Relaxed structures: TiN

One point defect at a time was put into TiN: N vacancy; Ti vacancy; O interstitial. The perfect cell has 32 atoms. Its lattice was held, and the atoms relaxed.

A neutral O interstitial in TiN (Fm-3m), 32-atom cell, relaxed in PBEsol (Quantum ESPRESSO):
{"group": "I-43m", "cell": {"a": 8.408}, "sites": [["N", "8c", 0.1447, 0.1447, 0.8553], ["N", "24g", 0.1236, 0.1236, 0.3718], ["O", "2a", 0, 0, 0], ["Ti", "8c", 0.1285, 0.1285, 0.1285], ["Ti", "24g", 0.1213, 0.3735, 0.3735]]}
